Relaxed structures: ErAuCu4

In ErAuCu4, every Au atom was replaced by Pd or In. Each began in the structure of ErAuCu4, and the atoms and the lattice relaxed within its symmetry.

ErAuCu4 (F-43m), spin-polarized, relaxed in r2SCAN:
{"group": "F-43m", "cell": {"a": 7.046}, "sites": [["Au", "4d", 0.25, 0.25, 0.75], ["Cu", "16e", 0.1242, 0.1242, 0.3758], ["Er", "4a", 0, 0, 0]]}

ErInCu4 (F-43m), spin-polarized, relaxed in PBEsol:
{"group": "F-43m", "cell": {"a": 7.116}, "sites": [["Cu", "16e", 0.1246, 0.1246, 0.3754], ["Er", "4a", 0, 0, 0], ["In", "4d", 0.25, 0.25, 0.75]]}

ErInCu4 (F-43m), spin-polarized, relaxed in r2SCAN:
{"group": "F-43m", "cell": {"a": 7.146}, "sites": [["Cu", "16e", 0.1247, 0.1247, 0.3753], ["Er", "4a", 0, 0, 0], ["In", "4d", 0.25, 0.25, 0.75]]}

ErInCu4 (F-43m), held on the lattice of ErAuCu4, spin-polarized, relaxed in PBEsol:
{"group": "F-43m", "cell": {"a": 7.004}, "sites": [["Cu", "16e", 0.1246, 0.1246, 0.3754], ["Er", "4a", 0, 0, 0], ["In", "4d", 0.25, 0.25, 0.75]]}

ErInCu4 (F-43m), held on the lattice of ErAuCu4, spin-polarized, relaxed in r2SCAN:
{"group": "F-43m", "cell": {"a": 7.044}, "sites": [["Cu", "16e", 0.1247, 0.1247, 0.6247], ["Er", "4a", 0, 0, 0], ["In", "4c", 0.25, 0.25, 0.25]]}
